Relaxed structures: Pb2TiSnO6

In Pb2TiSnO6, every Sn atom was replaced by Si, Ru or Ta. Each began in the structure of Pb2TiSnO6, and the atoms and the lattice relaxed within its symmetry.

Pb2TiSnO6 (P4/mmm), unstable to distortion according to a learned potential, relaxed in r2SCAN (VASP):
{"group": "P4/mmm", "cell": {"a": 4.021, "c": 7.995}, "sites": [["O", "2e", 0, 0.5, 0.5], ["O", "2f", 0, 0.5, 0], ["O", "2h", 0.5, 0.5, 0.2589], ["Pb", "2g", 0, 0, 0.2596], ["Sn", "1c", 0.5, 0.5, 0], ["Ti", "1d", 0.5, 0.5, 0.5]]}

Pb2TiSiO6 (P4/mmm), unstable to distortion according to a learned potential, relaxed in r2SCAN (VASP):
{"group": "P4/mmm", "cell": {"a": 3.87, "c": 7.535}, "sites": [["O", "2e", 0, 0.5, 0.5], ["O", "2f", 0, 0.5, 0], ["O", "2h", 0.5, 0.5, 0.2302], ["Pb", "2g", 0, 0, 0.2387], ["Si", "1c", 0.5, 0.5, 0], ["Ti", "1d", 0.5, 0.5, 0.5]]}

Pb2TiRuO6 (P4/mmm), spin-polarized, unstable to distortion according to a learned potential, relaxed in r2SCAN (VASP):
{"group": "P4/mmm", "cell": {"a": 3.943, "c": 7.926}, "sites": [["O", "2e", 0, 0.5, 0.5], ["O", "2f", 0, 0.5, 0], ["O", "2h", 0.5, 0.5, 0.2541], ["Pb", "2g", 0, 0, 0.2551], ["Ru", "1c", 0.5, 0.5, 0], ["Ti", "1d", 0.5, 0.5, 0.5]]}

Pb2TiTaO6 (P4/mmm), spin-polarized, relaxed in r2SCAN (VASP):
{"group": "P4/mmm", "cell": {"a": 4.004, "c": 8.051}, "sites": [["O", "2e", 0, 0.5, 0.5], ["O", "2f", 0, 0.5, 0], ["O", "2h", 0.5, 0.5, 0.2476], ["Pb", "2g", 0, 0, 0.2744], ["Ta", "1c", 0.5, 0.5, 0], ["Ti", "1d", 0.5, 0.5, 0.5]]}
